Relaxed structures: BeTiCTe

Films of BeTiCTe with (11-20) faces were cut to different thicknesses. Each has the bulk's composition, and bare surfaces. Indices refer to the conventional cell of the ordered crystal (R3m). The in-plane lattice was held at the bulk's, and all atoms relaxed.

BeTiCTe (R3m), relaxed in PBEsol (GPAW):
{"group": "R3m", "cell": {"a": 3.323, "c": 18.766}, "sites": [["Be", "3a", 0, 0, 0.0283], ["C", "3a", 0, 0, 0.3619], ["Te", "3a", 0, 0, 0.8982], ["Ti", "3a", 0, 0, 0.4616]]}

The (11-20) surface of BeTiCTe (R3m), 5.0 Å film, relaxed in PBEsol (GPAW) (doubtful: the cells may differ in a second way, such as a distortion that only some of them made, so their differences needn't come from the stated change):
12
Lattice="6.5443 -0.0363 0 -1.657 5.5124 0 0 0 16.341" pbc="T T F"
Te 3.094 2.626 6.003
Ti 1.538 5.298 6.399
C 0.109 4.175 6.713
Be 5.396 2.943 6.908
C 5.912 1.811 8.17
Ti 0.974 2.894 8.17
Be -0.27 5.088 8.17
Te 3.614 5.355 8.17
Be 5.396 2.943 9.433
C 0.109 4.175 9.628
Ti 1.538 5.298 9.942
Te 3.094 2.626 10.338

The (11-20) surface of BeTiCTe (R3m), 6.7 Å film, relaxed in PBEsol (GPAW) (doubtful: the cells may differ in a second way, such as a distortion that only some of them made, so their differences needn't come from the stated change):
16
Lattice="6.5443 -0.0363 0 -1.657 5.5124 0 0 0 18.0115" pbc="T T F"
Te 2.565 2.154 5.049
Ti 1.132 4.994 5.767
C -0.271 5.174 6.886
Ti 2.071 1.562 7.671
Te 2.722 4.92 7.941
Be 0.076 3.804 8.025
Be 0.219 0.067 8.17
C 0.391 2.041 8.483
C -0.438 4.797 9.528
Be -0.609 2.823 9.842
Be 0.904 1.048 9.986
Te 3.551 2.164 10.071
Ti 1.242 4.318 10.34
C 0.558 2.418 11.126
Ti 1.96 2.237 12.244
Te 1.737 4.91 12.963

The (11-20) surface of BeTiCTe (R3m), 8.4 Å film, relaxed in PBEsol (GPAW) (doubtful: the cells may differ in a second way, such as a distortion that only some of them made, so their differences needn't come from the stated change):
20
Lattice="6.5443 -0.0363 0 -1.657 5.5124 0 0 0 19.682" pbc="T T F"
Te 2.252 2.405 5.127
Ti 1.228 5.445 6.195
Ti 1.391 2.636 7.595
C 0.446 4.396 7.58
Te 4.893 0.083 7.871
Be 0.878 0.022 8.161
C -0.146 1.632 8.245
Be -0.573 3.427 8.678
Be 0.539 1.19 9.841
Te 2.942 2.463 9.841
C -0.776 4.811 9.841
Ti 1.303 4.963 9.841
Be -0.573 3.427 11.004
C -0.146 1.632 11.436
Be 0.878 0.022 11.521
Te 4.893 0.083 11.811
Ti 1.391 2.636 12.087
C 0.446 4.396 12.102
Ti 1.228 5.445 13.487
Te 2.252 2.405 14.555

The (11-20) surface of BeTiCTe (R3m), 10.0 Å film, relaxed in PBEsol (GPAW) (doubtful: the cells may differ in a second way, such as a distortion that only some of them made, so their differences needn't come from the stated change):
24
Lattice="6.5443 -0.0363 0 -1.657 5.5124 0 0 0 21.3525" pbc="T T F"
Te 2.596 1.975 5.146
Ti 1.884 4.96 5.958
Te 4.431 5.203 6.456
Ti 1.187 2.348 7.487
C 0.936 4.351 7.465
Be -0.721 3.789 8.148
C -0.321 2.098 8.579
Be -0.07 0.425 8.862
Ti 1.003 4.979 9.399
Te 3.068 2.15 9.452
C -0.873 4.708 9.754
Be -0.591 2.843 10.135
Be 0.237 0.087 11.218
C -0.045 1.952 11.598
Te 2.239 4.906 11.901
Ti 1.831 2.223 11.954
Be -0.899 3.181 12.491
C -1.15 4.854 12.774
Be 0.108 1.033 13.204
C 1.765 1.595 13.888
Ti 0.359 5.104 13.865
Te 5.26 2.447 14.897
Ti 2.712 2.204 15.394
Te 1.768 4.731 16.207
